Relaxed structures: SnSiO4

In SnSiO4, one O atom in 16 (site 1 of 4) was replaced by N or P. All runs used one cell of 24 atoms, in which the atoms and the lattice relaxed.

N substituting for O (site 1 of 4) in SnSiO4 (P21), 1 in 16, spin-polarized, relaxed in PBEsol (VASP):
24
Lattice="-5.4245 4.2385 0.0252 5.4035 4.2124 -0.0193 0.0214 4.22 -7.7984" pbc="T T T"
O -0.201 5.054 -7.246
O -0.2 9.343 -7.231
Si -0.372 7.749 -6.863
Si -0.306 11.9 -6.929
N 3.429 7.28 -6.839
O -1.941 7.394 -6.656
O -4.918 7.341 -5.531
O 0.455 7.386 -5.511
Sn -3.031 7.36 -5.054
Sn 2.377 7.355 -5.122
O 2.541 5.238 -4.668
O -2.856 5.271 -4.644
O -2.524 7.373 -3.103
O 2.824 7.361 -3.137
Sn -2.383 5.245 -2.68
Sn 3.042 5.243 -2.714
O 4.931 5.26 -2.258
O -0.49 5.227 -2.227
O 1.932 5.183 -1.126
O -3.5 5.304 -1.097
Si 0.356 1.408 -0.885
Si 0.378 5.595 -0.902
O 0.3 7.195 -0.573
O 0.163 2.988 -0.513

P substituting for O (site 1 of 4) in SnSiO4 (P21), 1 in 16, spin-polarized, relaxed in PBEsol (VASP):
24
Lattice="-5.6058 4.2576 0.0997 5.5939 4.2431 -0.0946 0.1366 4.2457 -7.9174" pbc="T T T"
P 3.454 7.264 -7.442
O 0.172 5.061 -7.32
O -0.036 9.396 -7.336
Si 0.012 11.954 -7.06
Si -0.267 7.82 -6.903
O -1.845 7.495 -6.669
O -4.857 7.327 -5.567
O 0.544 7.481 -5.537
Sn 2.502 7.426 -5.208
Sn -2.966 7.423 -5.072
O -2.837 5.329 -4.662
O 2.676 5.271 -4.73
O 2.903 7.425 -3.206
O -2.525 7.427 -3.104
Sn 3.112 5.292 -2.771
Sn -2.467 5.301 -2.687
O -0.599 5.271 -2.155
O 4.967 5.287 -2.21
O 1.904 5.083 -1.263
O -3.723 5.403 -1.218
Si 0.351 1.448 -0.888
Si 0.398 5.587 -0.914
O 0.516 7.187 -0.574
O 0.106 3.002 -0.449
